Relaxed structures: WRuO4

Films of WRuO4 were cut with (010) or (100) faces. Each has the bulk's composition, and bare surfaces. Indices refer to the conventional cell of the ordered crystal (Cmmm). On the tetragonal axes of the simpler crystal in which Ru and W aren't told apart, (010) is of the type {110} and (100) is of the type {110}. The in-plane lattice was held at the bulk's, and all atoms relaxed.

The (010) surface of WRuO4 (Cmmm), 10.3 Å film, relaxed in r2SCAN (VASP):
18
Lattice="6.765 0 0 0 2.8256 0 0 0 22.7195" pbc="T T F"
O 3.382 1.413 6.616
O 1.458 0 7.93
W 3.382 0 7.918
O 5.307 0 7.93
Ru 0 1.413 7.996
O 3.382 1.413 9.325
O 0 1.413 9.951
W 0 0 11.36
O 1.918 0 11.36
O 4.847 0 11.36
Ru 3.382 1.413 11.36
O 0 1.413 12.768
O 3.382 1.413 13.394
Ru 0 1.413 14.723
O 1.458 0 14.79
W 3.382 0 14.802
O 5.307 0 14.79
O 3.382 1.413 16.104
